Relaxed structures: ZrSSe

Sheets with different numbers of (001) layers were taken from layered ZrSSe, stacked as in the bulk. Indices refer to the conventional cell of the ordered crystal (Pmn21). On the hexagonal axes of the simpler crystal in which S and Se aren't told apart, (001) is of the type {0001}. Each sheet stands free in vacuum, and its atoms and in-plane lattice relaxed.

ZrSSe (Pmn21), relaxed in HSE06+D3 (VASP):
{"group": "Pmn2_1", "cell": {"a": 3.722, "b": 6.431, "c": 12.524}, "sites": [["S", "2a", 0, 0.0949, 0.61], ["S", "2a", 0, 0.7345, 0.885], ["Se", "2a", 0, 0.4016, 0.1244], ["Se", "2a", 0, 0.7625, 0.3705], ["Zr", "2a", 0, 0.0652, 0.9982], ["Zr", "2a", 0, 0.4258, 0.4969]]}

ZrSSe (Pmn21), relaxed in r2SCAN+D3(BJ)-ATM (our DFT code):
{"group": "Pmn2_1", "cell": {"a": 3.738, "b": 6.461, "c": 12.314}, "sites": [["S", "2a", 0, 0.0942, 0.6123], ["S", "2a", 0, 0.7358, 0.8828], ["Se", "2a", 0, 0.4027, 0.1264], ["Se", "2a", 0, 0.7619, 0.3684], ["Zr", "2a", 0, 0.066, 0.9987], ["Zr", "2a", 0, 0.4249, 0.4965]]}

A sheet of ZrSSe (Pmn21), 1 layer, relaxed in HSE06+D3 (VASP):
6
Lattice="3.7267 0 0 0 6.4411 0 0 0 16.2394" pbc="T T F"
Se 0 1.539 6.527
S 1.863 4.737 6.713
Zr 1.863 0.428 8.131
Zr 0 3.705 8.112
S 0 5.837 9.529
Se 1.863 2.594 9.715

A sheet of ZrSSe (Pmn21), 1 layer, relaxed in rVV10 (our DFT code):
6
Lattice="3.7685 0 0 0 6.5131 0 0 0 16.2394" pbc="T T F"
Se 0 1.554 6.499
S 1.884 4.792 6.694
Zr 1.884 0.433 8.145
Zr 0 3.746 8.098
S 0 5.9 9.549
Se 1.884 2.625 9.744

A sheet of ZrSSe (Pmn21), 1 layer, relaxed in r2SCAN+D3(BJ) (our DFT code):
6
Lattice="3.7392 0 0 0 6.4646 0 0 0 16.2394" pbc="T T F"
Se 0 1.543 6.528
S 1.87 4.756 6.711
Zr 1.87 0.43 8.136
Zr 0 3.718 8.107
S 0 5.857 9.532
Se 1.87 2.605 9.715

A sheet of ZrSSe (Pmn21), 1 layer, relaxed in r2SCAN+D3(BJ)-ATM (our DFT code):
6
Lattice="3.7402 0 0 0 6.4663 0 0 0 16.2394" pbc="T T F"
Se 0 1.544 6.529
S 1.87 4.757 6.711
Zr 1.87 0.43 8.136
Zr 0 3.719 8.107
S 0 5.858 9.531
Se 1.87 2.605 9.714

A sheet of ZrSSe (Pmn21), 2 layers, relaxed in HSE06+D3 (VASP):
12
Lattice="3.7246 0 0 0 6.4364 0 0 0 22.3492" pbc="T T F"
Se 0 1.535 6.424
S 1.862 4.731 6.61
Zr 1.862 0.425 8.027
Zr 0 3.7 8.01
S 0 5.831 9.427
Se 1.862 2.589 9.609
Se 1.862 4.903 12.743
S 0 1.704 12.926
Zr 1.862 2.737 14.325
Zr 0 6.011 14.343
S 1.862 0.607 15.743
Se 0 3.846 15.928

A sheet of ZrSSe (Pmn21), 2 layers, relaxed in rVV10 (our DFT code):
12
Lattice="3.7681 0 0 0 6.5114 0 0 0 22.3492" pbc="T T F"
Se 0 1.558 6.486
S 1.884 4.795 6.681
Zr 1.884 0.437 8.131
Zr 0 3.75 8.087
S 0 5.904 9.542
Se 1.884 2.628 9.729
Se 1.884 4.956 12.622
S 0 1.714 12.812
Zr 1.884 2.761 14.222
Zr 0 6.075 14.265
S 1.884 0.609 15.672
Se 0 3.881 15.865

A sheet of ZrSSe (Pmn21), 2 layers, relaxed in r2SCAN+D3(BJ) (our DFT code):
12
Lattice="3.7363 0 0 0 6.4589 0 0 0 22.3492" pbc="T T F"
Se 0 1.547 6.516
S 1.868 4.757 6.698
Zr 1.868 0.434 8.124
Zr 0 3.72 8.097
S 0 5.858 9.524
Se 1.868 2.606 9.699
Se 1.868 4.915 12.652
S 0 1.7 12.829
Zr 1.868 2.739 14.228
Zr 0 6.025 14.257
S 1.868 0.604 15.655
Se 0 3.85 15.835

A sheet of ZrSSe (Pmn21), 2 layers, relaxed in r2SCAN+D3(BJ)-ATM (our DFT code):
12
Lattice="3.7391 0 0 0 6.4635 0 0 0 22.3492" pbc="T T F"
Se 0 1.544 6.498
S 1.87 4.756 6.68
Zr 1.87 0.43 8.104
Zr 0 3.719 8.077
S 0 5.858 9.503
Se 1.87 2.604 9.68
Se 1.87 4.922 12.672
S 0 1.705 12.85
Zr 1.87 2.744 14.248
Zr 0 6.033 14.276
S 1.87 0.608 15.673
Se 0 3.857 15.854

A sheet of ZrSSe (Pmn21), 3 layers, relaxed in HSE06+D3 (VASP):
18
Lattice="3.724 0 0 0 6.4345 0 0 0 28.459" pbc="T T F"
Se 0 1.519 6.331
S 1.862 4.714 6.518
Zr 1.862 0.41 7.935
Zr 0 3.683 7.918
S 0 5.814 9.335
Se 1.862 2.573 9.518
Se 1.862 4.933 12.64
S 0 1.737 12.824
Zr 1.862 2.768 14.224
Zr 0 6.043 14.239
S 1.862 0.638 15.64
Se 0 3.879 15.822
Se 0 1.519 18.944
S 1.862 4.716 19.127
Zr 1.862 0.41 20.544
Zr 0 3.684 20.527
S 0 5.814 21.945
Se 1.862 2.575 22.13

A sheet of ZrSSe (Pmn21), 3 layers, relaxed in rVV10 (our DFT code):
18
Lattice="3.7677 0 0 0 6.5104 0 0 0 28.459" pbc="T T F"
Se 0 1.549 6.483
S 1.884 4.787 6.678
Zr 1.884 0.429 8.129
Zr 0 3.742 8.083
S 0 5.895 9.54
Se 1.884 2.62 9.727
Se 1.884 4.964 12.61
S 0 1.721 12.8
Zr 1.884 2.768 14.21
Zr 0 6.083 14.253
S 1.884 0.616 15.665
Se 0 3.89 15.85
Se 0 1.55 18.734
S 1.884 4.792 18.923
Zr 0 3.745 20.334
Zr 1.884 0.432 20.378
S 0 5.897 21.784
Se 1.884 2.625 21.977

A sheet of ZrSSe (Pmn21), 3 layers, relaxed in r2SCAN+D3(BJ) (our DFT code):
18
Lattice="3.7353 0 0 0 6.4564 0 0 0 28.459" pbc="T T F"
Se 0 1.538 6.512
S 1.868 4.747 6.694
Zr 1.868 0.426 8.121
Zr 0 3.71 8.093
S 0 5.847 9.521
Se 1.868 2.597 9.696
Se 1.868 4.921 12.643
S 0 1.707 12.819
Zr 1.868 2.745 14.218
Zr 0 6.032 14.247
S 1.868 0.611 15.647
Se 0 3.858 15.82
Se 0 1.538 18.764
S 1.868 4.752 18.941
Zr 0 3.713 20.339
Zr 1.868 0.429 20.369
S 0 5.848 21.767
Se 1.868 2.603 21.947

A sheet of ZrSSe (Pmn21), 3 layers, relaxed in r2SCAN+D3(BJ)-ATM (our DFT code):
18
Lattice="3.739 0 0 0 6.4626 0 0 0 28.459" pbc="T T F"
Se 0 1.536 6.473
S 1.869 4.748 6.656
Zr 1.869 0.422 8.08
Zr 0 3.711 8.053
S 0 5.849 9.479
Se 1.869 2.596 9.656
Se 1.869 4.934 12.642
S 0 1.718 12.819
Zr 1.869 2.756 14.218
Zr 0 6.047 14.245
S 1.869 0.619 15.645
Se 0 3.871 15.819
Se 0 1.536 18.806
S 1.869 4.751 18.984
Zr 1.869 0.424 20.41
Zr 0 3.712 20.382
S 0 5.849 21.807
Se 1.869 2.6 21.988

A sheet of ZrSSe (Pmn21), 5 layers, relaxed in rVV10 (our DFT code):
30
Lattice="3.7682 0 0 0 6.5099 0 0 0 40.6787" pbc="T T F"
Se 0 1.541 6.481
S 1.884 4.778 6.676
Zr 1.884 0.421 8.127
Zr 0 3.733 8.081
S 0 5.887 9.537
Se 1.884 2.611 9.725
Se 1.884 4.976 12.605
S 0 1.735 12.796
Zr 1.884 2.781 14.206
Zr 0 6.095 14.248
S 1.884 0.628 15.66
Se 0 3.902 15.846
Se 0 1.53 18.72
S 1.884 4.772 18.91
Zr 0 3.726 20.321
Zr 1.884 0.411 20.362
S 0 5.878 21.774
Se 1.884 2.604 21.96
Se 1.884 4.98 24.834
S 0 1.738 25.024
Zr 1.884 2.785 26.435
Zr 0 6.099 26.477
S 1.884 0.632 27.889
Se 0 3.906 28.075
Se 0 1.545 30.955
S 1.884 4.786 31.146
Zr 1.884 0.426 32.599
Zr 0 3.739 32.556
S 0 5.892 34.006
Se 1.884 2.62 34.199

A sheet of ZrSSe (Pmn21), 5 layers, relaxed in r2SCAN+D3(BJ) (our DFT code):
30
Lattice="3.7349 0 0 0 6.4546 0 0 0 40.6787" pbc="T T F"
Se 0 1.529 6.503
S 1.867 4.737 6.685
Zr 1.867 0.417 8.111
Zr 0 3.701 8.085
S 0 5.838 9.512
Se 1.867 2.589 9.688
Se 1.867 4.929 12.633
S 0 1.717 12.81
Zr 1.867 2.754 14.21
Zr 0 6.04 14.236
S 1.867 0.62 15.637
Se 0 3.867 15.81
Se 0 1.526 18.751
S 1.867 4.738 18.928
Zr 0 3.701 20.328
Zr 1.867 0.415 20.354
S 0 5.835 21.755
Se 1.867 2.588 21.928
Se 1.867 4.932 24.87
S 0 1.72 25.047
Zr 1.867 2.757 26.447
Zr 0 6.044 26.473
S 1.867 0.623 27.875
Se 0 3.87 28.048
Se 0 1.533 30.993
S 1.867 4.745 31.17
Zr 1.867 0.423 32.598
Zr 0 3.707 32.569
S 0 5.841 33.997
Se 1.867 2.597 34.177

A sheet of ZrSSe (Pmn21), 5 layers, relaxed in r2SCAN+D3(BJ)-ATM (our DFT code):
30
Lattice="3.7389 0 0 0 6.4619 0 0 0 40.6787" pbc="T T F"
Se 0 1.532 6.455
S 1.869 4.743 6.637
Zr 0 3.706 8.034
Zr 1.869 0.418 8.061
S 0 5.845 9.46
Se 1.869 2.592 9.637
Se 1.869 4.933 12.612
S 0 1.717 12.79
Zr 1.869 2.755 14.188
Zr 0 6.045 14.214
S 1.869 0.619 15.614
Se 0 3.87 15.788
Se 0 1.531 18.752
S 1.869 4.747 18.929
Zr 0 3.709 20.328
Zr 1.869 0.419 20.354
S 0 5.845 21.754
Se 1.869 2.595 21.928
Se 1.869 4.935 24.892
S 0 1.72 25.07
Zr 1.869 2.758 26.468
Zr 0 6.048 26.494
S 1.869 0.621 27.894
Se 0 3.872 28.068
Se 0 1.535 31.045
S 1.869 4.75 31.222
Zr 1.869 0.423 32.648
Zr 0 3.711 32.62
S 0 5.848 34.045
Se 1.869 2.599 34.226
